Relaxed structures: HgZn4Te5

Films of HgZn4Te5 with (11-20) faces were cut to different thicknesses. Each has the bulk's composition, and bare surfaces. Indices refer to the conventional cell of the ordered crystal (R3m). On the cubic axes of the simpler crystal in which Zn and Hg aren't told apart, (11-20) is of the type {110}. The in-plane lattice was held at the bulk's, and all atoms relaxed.

The (11-20) surface of HgZn4Te5 (R3m), 4.4 Å film, relaxed in r2SCAN (VASP):
20
Lattice="18.1428 0.0028 0 -1.0595 7.5155 0 0 0 15.1755" pbc="T T F"
Te 3.94 2.017 6.059
Te 11.628 0.573 6.337
Te 14.813 3.523 6.331
Te 7.41 5.151 6.302
Te -0.154 6.48 6.325
Zn 1.708 1.295 7.18
Hg 4.887 4.372 7.243
Zn 12.487 2.843 7.275
Zn 15.659 5.801 7.26
Zn 8.237 7.415 7.287
Hg 5.416 0.614 7.932
Zn 16.188 2.043 7.915
Zn 8.767 3.657 7.889
Zn 11.958 6.601 7.901
Zn 1.178 5.053 7.996
Te 11.099 4.331 8.839
Te 14.283 7.281 8.845
Te 7.94 1.393 8.873
Te 0.376 2.722 8.851
Te 3.41 5.775 9.116

The (11-20) surface of HgZn4Te5 (R3m), 4.4 Å film, relaxed in PBEsol (VASP):
20
Lattice="17.9944 0 0 -1.052 7.4623 0 0 0 15.1755" pbc="T T F"
Te 3.916 1.997 6.072
Te 11.535 0.558 6.324
Te 14.689 3.499 6.32
Te 7.351 5.11 6.294
Te -0.156 6.441 6.316
Zn 1.691 1.292 7.189
Hg 4.852 4.34 7.236
Zn 12.378 2.817 7.271
Zn 15.527 5.761 7.269
Zn 8.167 7.361 7.288
Hg 5.378 0.609 7.939
Zn 16.053 2.029 7.907
Zn 8.693 3.63 7.887
Zn 11.852 6.548 7.904
Zn 1.165 5.024 7.987
Te 7.877 1.379 8.882
Te 0.37 2.71 8.86
Te 11.009 4.29 8.851
Te 14.163 7.23 8.856
Te 3.39 5.728 9.104

The (11-20) surface of HgZn4Te5 (R3m), 6.5 Å film, relaxed in r2SCAN (VASP):
30
Lattice="18.1428 0.0028 0 -1.0595 7.5155 0 0 0 17.3509" pbc="T T F"
Te 4.076 1.807 6.101
Te 11.763 0.44 6.379
Te 14.952 3.386 6.373
Te 7.661 4.983 6.351
Te -0.075 6.367 6.362
Hg 5.022 4.32 6.83
Zn 1.689 1.276 6.952
Zn 12.512 2.832 7.018
Zn 15.638 5.796 7.016
Zn 8.258 7.411 7.043
Hg 4.942 1.029 8.675
Te 7.897 1.347 8.675
Zn 15.859 2.406 8.675
Te 0.38 2.733 8.675
Zn 8.481 3.976 8.675
Te 11.147 4.315 8.675
Zn 0.811 5.397 8.675
Te 3.449 5.721 8.675
Zn 11.612 6.969 8.675
Te 14.278 7.28 8.675
Zn 12.512 2.832 10.333
Zn 15.638 5.796 10.335
Zn 8.258 7.411 10.307
Zn 1.689 1.276 10.399
Hg 5.022 4.32 10.521
Te 11.763 0.44 10.972
Te 14.952 3.386 10.977
Te 7.661 4.983 11
Te -0.075 6.367 10.989
Te 4.076 1.807 11.25

The (11-20) surface of HgZn4Te5 (R3m), 6.5 Å film, relaxed in PBEsol (VASP):
30
Lattice="17.9944 0 0 -1.052 7.4623 0 0 0 17.3509" pbc="T T F"
Te 4.057 1.778 6.125
Te 11.668 0.423 6.384
Te 14.838 3.361 6.377
Te 7.598 4.941 6.36
Te -0.07 6.324 6.369
Hg 4.98 4.273 6.853
Zn 1.679 1.273 6.979
Zn 12.415 2.801 7.041
Zn 15.503 5.762 7.039
Zn 8.184 7.355 7.067
Hg 4.935 0.999 8.675
Te 7.824 1.354 8.675
Zn 15.714 2.402 8.675
Te 0.365 2.731 8.675
Zn 8.407 3.965 8.675
Te 11.049 4.285 8.675
Zn 0.793 5.376 8.675
Te 3.418 5.676 8.675
Zn 11.498 6.916 8.675
Te 14.141 7.243 8.675
Zn 12.415 2.801 10.31
Zn 15.503 5.762 10.312
Zn 8.184 7.355 10.284
Zn 1.679 1.273 10.372
Hg 4.98 4.273 10.497
Te 11.668 0.423 10.967
Te 14.838 3.361 10.974
Te 7.598 4.941 10.991
Te -0.07 6.324 10.982
Te 4.057 1.778 11.226

The (11-20) surface of HgZn4Te5 (R3m), 8.7 Å film, relaxed in r2SCAN (VASP):
40
Lattice="18.1428 0.0028 0 -1.0595 7.5155 0 0 0 19.5264" pbc="T T F"
Te 4.013 1.889 5.926
Te 7.641 4.964 6.321
Te -0.071 6.367 6.341
Te 11.8 0.42 6.35
Te 14.933 3.394 6.352
Hg 5.015 4.291 6.94
Zn 1.727 1.255 6.997
Zn 12.536 2.784 7.119
Zn 15.671 5.762 7.104
Zn 8.335 7.342 7.109
Hg 5.196 0.849 8.225
Zn 15.921 2.34 8.552
Zn 8.517 3.905 8.557
Zn 0.893 5.335 8.558
Zn 11.688 6.883 8.565
Te 7.997 1.282 8.731
Te 0.416 2.695 8.722
Te 11.164 4.261 8.754
Te 3.509 5.684 8.806
Te 14.331 7.236 8.758
Te 4.039 1.927 10.72
Te 11.694 0.504 10.772
Te 14.86 3.478 10.768
Te 7.467 5.039 10.796
Te -0.114 6.453 10.804
Zn 9.046 0.147 10.969
Zn 1.422 1.578 10.969
Zn 12.217 3.125 10.961
Zn 15.391 6.098 10.974
Hg 4.667 4.607 11.301
Zn 16.201 2.004 12.422
Zn 8.865 3.585 12.417
Zn 12.006 6.542 12.407
Zn 1.197 5.013 12.53
Hg 5.545 0.533 12.586
Te 8.171 1.206 13.206
Te 0.459 2.61 13.185
Te 11.27 4.178 13.176
Te 14.403 7.152 13.174
Te 3.483 5.647 13.6

The (11-20) surface of HgZn4Te5 (R3m), 8.7 Å film, relaxed in PBEsol (VASP):
40
Lattice="17.9944 0 0 -1.052 7.4623 0 0 0 19.5264" pbc="T T F"
Te 3.99 1.856 5.955
Te 7.58 4.919 6.335
Te -0.061 6.326 6.345
Te 11.707 0.412 6.361
Te 14.814 3.366 6.358
Zn 1.715 1.253 7.032
Hg 4.975 4.241 6.956
Zn 12.431 2.764 7.146
Zn 15.554 5.715 7.134
Zn 8.266 7.28 7.139
Hg 5.146 0.849 8.267
Zn 15.782 2.329 8.553
Zn 8.435 3.883 8.572
Zn 0.881 5.306 8.555
Zn 11.595 6.832 8.566
Te 7.922 1.276 8.743
Te 0.408 2.687 8.744
Te 11.066 4.233 8.775
Te 3.482 5.637 8.808
Te 14.214 7.188 8.773
Te 4.008 1.906 10.718
Te 11.592 0.502 10.751
Te 14.74 3.457 10.753
Te 7.396 5.008 10.783
Te -0.118 6.418 10.782
Zn 8.961 0.152 10.955
Zn 1.407 1.575 10.972
Zn 12.121 3.101 10.961
Zn 15.256 6.06 10.974
Hg 4.62 4.58 11.26
Zn 16.08 1.984 12.392
Zn 8.792 3.549 12.388
Zn 11.905 6.495 12.38
Zn 1.189 4.984 12.494
Hg 5.501 0.51 12.571
Te 8.106 1.188 13.192
Te 0.465 2.595 13.181
Te 11.181 4.143 13.166
Te 14.288 7.097 13.169
Te 3.464 5.587 13.571
